Crystal record: Hf6Al3CN2 (C2/m)

This crystal was built from Hf2AlN (R-3m) by replacing 33.3% of the N by C in an ordered pattern.

The DFT code relaxed the cell in r2SCAN, with the DFT code's soft PAW datasets, plane waves to 500 eV, Gaussian smearing of 0.1 eV. A copy was also relaxed with the hybrid HSE06, PBEsol and the machine-learned potential PET-OMat-S.

Computing times, on virtual CPUs of a shared AMD EPYC server
Method | k-points | One run
r2SCAN | 7×7×5 | 2.3 min on 1 CPU
PBEsol | 7×7×5 | 1.7 min on 1 CPU
r2SCAN+SOC | 7×7×5 | 82 s on 4 CPUs
HISS | 7×7×5 | 54 s on 12 CPUs
HSE06 | 7×7×5 | 58 s on 12 CPUs
PET-OMat-S | n/a | under 1 s on 1 CPU
One run is the wall time to compute the 12-atom cell from scratch, at fixed geometry with those k-points, plus any analysis of its bands, orbitals and charges, which differs between methods.

The formation energy's elemental references include diamond-cubic C. HSE06 tends to make a metal's bands too wide and its moments too large, so a GGA is often nearer to measurement. The density of states is a broadened average over interpolated bands, and can be 20% or more from the value at the Fermi level itself.

data_Hf6Al3CN2
_symmetry_space_group_name_H-M 'C2/m'
_symmetry_Int_Tables_number 12
_cell_length_a 5.546
_cell_length_b 9.606
_cell_length_c 7.408
_cell_angle_alpha 90
_cell_angle_beta 104.45
_cell_angle_gamma 90
loop_
_atom_site_label
_atom_site_fract_x
_atom_site_fract_y
_atom_site_fract_z
C1 0 0.5 0.5
N1 0 0.1666 0.5
Al1 0 0 0
Al2 0 0.3331 0
Hf1 0.2742 0.1666 0.3224
Hf2 0.2259 0 0.6776

At 0 K, r2SCAN finds no imaginary vibration at the zone centre.

Property | r2SCAN | HSE06 | PBEsol | PET-OMat-S
Formation energy (eV/atom) | −1.010 | −0.981 | −0.988 | −0.958
Volume per atom (Å³) | 15.92 | 15.97 | 15.69 | 16.13
Bulk modulus (GPa) | n/a | n/a | 154 | 138
Density of states within 0.4 eV of E_F (states/eV per atom) | 0.29 | 0.24 | 0.32 | n/a
Shear modulus (GPa) | n/a | n/a | 99 | 79
Debye temperature from elasticity (K) | n/a | n/a | 404 | 364

It has no band gap in r2SCAN, and the states at the Fermi level are mainly Hf d. It has none in HISS or HSE06 either.